Relaxed structures: SnGe4S2Te3

In SnGe4S2Te3, every Sn atom was replaced by Fe, Pt or Pb. Each began in the structure of SnGe4S2Te3, and the atoms and the lattice relaxed within its symmetry.

SnGe4S2Te3 (Cm), relaxed in PBEsol (GPAW):
{"group": "Cm", "cell": {"a": 7.226, "b": 4.068, "c": 16.602, "beta": 97.92}, "sites": [["Ge", "2a", 0.015, 0, 0.02], ["Ge", "2a", 0.1036, 0.5, 0.8087], ["Ge", "2a", 0.1943, 0, 0.5982], ["Ge", "2a", 0.4123, 0, 0.1888], ["S", "2a", 0.0545, 0, 0.276], ["S", "2a", 0.1656, 0.5, 0.1038], ["Sn", "2a", 0.2823, 0.5, 0.3724], ["Te", "2a", 0.2814, 0, 0.9137], ["Te", "2a", 0.375, 0.5, 0.7034], ["Te", "2a", 0.4691, 0, 0.494]]}
